Relaxed structures: Ga2InAsSb2

Films of Ga2InAsSb2 with (100) faces were cut to different thicknesses. Each has the bulk's composition, and bare surfaces. Indices refer to the conventional cell of the ordered crystal (I-4m2). The in-plane lattice was held at the bulk's, and all atoms relaxed.

The (100) surface of Ga2InAsSb2 (I-4m2), 5.5 Å film, relaxed in PBEsol (VASP):
12
Lattice="5.5064 0 0 0 9.0521 0 0 0 15.7532" pbc="T T F"
Sb 2.753 1.893 5.96
Sb 2.753 7.861 6.099
As 2.753 4.84 6.665
In 0 2.104 6.912
Ga 0 7.713 7.068
Ga 0 5.007 7.19
Ga 2.753 0.481 8.564
Ga 2.753 3.186 8.685
In 2.753 6.631 8.841
As 0 0.314 9.088
Sb 0 3.335 9.654
Sb 0 6.419 9.794

The (100) surface of Ga2InAsSb2 (I-4m2), 8.3 Å film, relaxed in PBEsol (VASP):
18
Lattice="5.5064 0 0 0 9.0521 0 0 0 18.5064" pbc="T T F"
Sb 2.753 7.423 6.26
In 0 2.225 6.357
Sb 2.753 1.433 6.453
Ga 0 5.074 6.622
As 2.753 4.534 6.725
Ga 0 8 6.879
As 0 0.182 9.253
Ga 2.753 1.171 9.253
Sb 0 3.048 9.253
Ga 2.753 4.005 9.253
Sb 0 6.127 9.253
In 2.753 7.293 9.253
Ga 0 8 11.627
As 2.753 4.534 11.781
Ga 0 5.074 11.884
Sb 2.753 1.433 12.053
In 0 2.225 12.149
Sb 2.753 7.423 12.246

The (100) surface of Ga2InAsSb2 (I-4m2), 11.0 Å film, relaxed in PBEsol (VASP):
24
Lattice="5.5064 0 0 0 9.0521 0 0 0 21.2595" pbc="T T F"
Sb 2.753 1.971 5.925
Sb 2.753 7.881 6.135
As 2.753 4.885 6.277
In 0 1.96 6.849
Ga 0 5.022 6.908
Ga 0 7.778 7.049
Ga 2.753 3.317 8.521
Ga 2.753 0.441 8.631
In 2.753 6.301 8.752
As 0 0.346 9.179
Sb 0 3.424 9.475
Sb 0 6.462 9.666
Sb 2.753 1.935 11.594
Sb 2.753 7.95 11.785
As 2.753 4.872 12.08
In 0 1.775 12.508
Ga 0 4.967 12.629
Ga 0 7.843 12.738
Ga 2.753 3.252 14.211
Ga 2.753 0.496 14.352
In 2.753 6.486 14.41
As 0 0.359 14.983
Sb 0 3.355 15.124
Sb 0 6.497 15.334
